Relaxed structures: La4AsTe3

One point defect at a time was put into La4AsTe3: Te vacancy (site 1 of 2); Te vacancy (site 2 of 2); La vacancy (next to 3 As and 3 Te). The perfect cell has 32 atoms. Its lattice was held, and the atoms relaxed.

A neutral Te vacancy (site 1 of 2) in La4AsTe3 (R-3m), 32-atom cell, relaxed in r2SCAN:
{"group": "R-3m", "cell": {"a": 9.014, "c": 45.128}, "sites": [["As", "3b", 0, 0, 0.5], ["As", "9d", 0, 0.5, 0.5], ["La", "6c", 0, 0, 0.1305], ["La", "6c", 0, 0, 0.3748], ["La", "18h", 0.001, 0.5005, 0.87], ["La", "18h", 0.003, 0.5015, 0.6256], ["Te", "6c", 0, 0, 0.2498], ["Te", "9e", 0, 0.5, 0], ["Te", "18h", 0.0009, 0.5005, 0.7517]]}

A neutral Te vacancy (site 1 of 2) in La4AsTe3 (R-3m), 32-atom cell, relaxed in PBEsol:
{"group": "R-3m", "cell": {"a": 8.877, "c": 44.388}, "sites": [["As", "3b", 0, 0, 0.5], ["As", "9d", 0, 0.5, 0.5], ["La", "6c", 0, 0, 0.1302], ["La", "6c", 0, 0, 0.3751], ["La", "18h", 0.0011, 0.5006, 0.8703], ["La", "18h", 0.0024, 0.5012, 0.6252], ["Te", "6c", 0, 0, 0.2498], ["Te", "9e", 0, 0.5, 0], ["Te", "18h", 0.0009, 0.5005, 0.7519]]}

A neutral Te vacancy (site 2 of 2) in La4AsTe3 (R-3m), 32-atom cell, relaxed in r2SCAN:
{"group": "R3m", "cell": {"a": 9.014, "c": 45.128}, "sites": [["As", "3a", 0, 0, 0.9988], ["As", "9b", 0.0009, 0.5005, 0.9995], ["La", "3a", 0, 0, 0.125], ["La", "3a", 0, 0, 0.3689], ["La", "3a", 0, 0, 0.6302], ["La", "3a", 0, 0, 0.876], ["La", "9b", 0.0008, 0.5004, 0.6298], ["La", "9b", 0.0018, 0.5009, 0.8759], ["La", "9b", 0.0036, 0.5018, 0.1253], ["La", "9b", 0.1668, 0.3335, 0.7023], ["Te", "3a", 0, 0, 0.5019], ["Te", "3a", 0, 0, 0.7484], ["Te", "9b", 0.0002, 0.5001, 0.5003], ["Te", "9b", 0.0004, 0.5002, 0.7479], ["Te", "9b", 0.0007, 0.5004, 0.2521]]}

A neutral Te vacancy (site 2 of 2) in La4AsTe3 (R-3m), 32-atom cell, relaxed in PBEsol:
{"group": "R3m", "cell": {"a": 8.877, "c": 44.388}, "sites": [["As", "3a", 0, 0, 0.5014], ["As", "9b", 0.1672, 0.3344, 0.8338], ["La", "3a", 0, 0, 0.1307], ["La", "3a", 0, 0, 0.3752], ["La", "3a", 0, 0, 0.6239], ["La", "3a", 0, 0, 0.87], ["La", "9b", 0.0003, 0.5002, 0.1307], ["La", "9b", 0.1668, 0.3336, 0.2038], ["La", "9b", 0.1672, 0.3344, 0.9573], ["La", "9b", 0.1682, 0.3364, 0.7083], ["Te", "3a", 0, 0, 0.7518], ["Te", "3a", 0, 0, 0.9981], ["Te", "9b", 0.0001, 0.5001, 0.9997], ["Te", "9b", 0.1669, 0.3337, 0.0856], ["Te", "9b", 0.167, 0.334, 0.5812]]}

A neutral La vacancy (next to 3 As and 3 Te) in La4AsTe3 (R-3m), 32-atom cell, relaxed in r2SCAN:
{"group": "R3m", "cell": {"a": 9.014, "c": 45.128}, "sites": [["As", "3a", 0, 0, 0.5007], ["As", "9b", 0.1728, 0.3456, 0.8324], ["La", "3a", 0, 0, 0.1289], ["La", "3a", 0, 0, 0.3746], ["La", "3a", 0, 0, 0.624], ["La", "9b", 0.0021, 0.5011, 0.3755], ["La", "9b", 0.0024, 0.5012, 0.624], ["La", "9b", 0.0035, 0.5017, 0.8699], ["La", "9b", 0.1699, 0.3399, 0.4657], ["Te", "3a", 0, 0, 0.0003], ["Te", "3a", 0, 0, 0.2483], ["Te", "3a", 0, 0, 0.7527], ["Te", "9b", 0.1669, 0.3337, 0.3329], ["Te", "9b", 0.168, 0.3361, 0.5812], ["Te", "9b", 0.1695, 0.339, 0.0854]]}

A neutral La vacancy (next to 3 As and 3 Te) in La4AsTe3 (R-3m), 32-atom cell, relaxed in PBEsol:
{"group": "R3m", "cell": {"a": 8.877, "c": 44.388}, "sites": [["As", "3a", 0, 0, 0.4993], ["As", "9b", 0.0103, 0.5051, 0.5006], ["La", "3a", 0, 0, 0.3768], ["La", "3a", 0, 0, 0.6254], ["La", "3a", 0, 0, 0.8711], ["La", "9b", 0.0058, 0.5029, 0.8681], ["La", "9b", 0.1673, 0.3347, 0.9575], ["La", "9b", 0.1677, 0.3353, 0.7093], ["La", "9b", 0.1681, 0.3362, 0.4631], ["Te", "3a", 0, 0, 0.2473], ["Te", "3a", 0, 0, 0.7517], ["Te", "3a", 0, 0, 0.9997], ["Te", "9b", 0.0018, 0.5009, 0.0004], ["Te", "9b", 0.0057, 0.5029, 0.2477], ["Te", "9b", 0.0069, 0.5034, 0.7527]]}
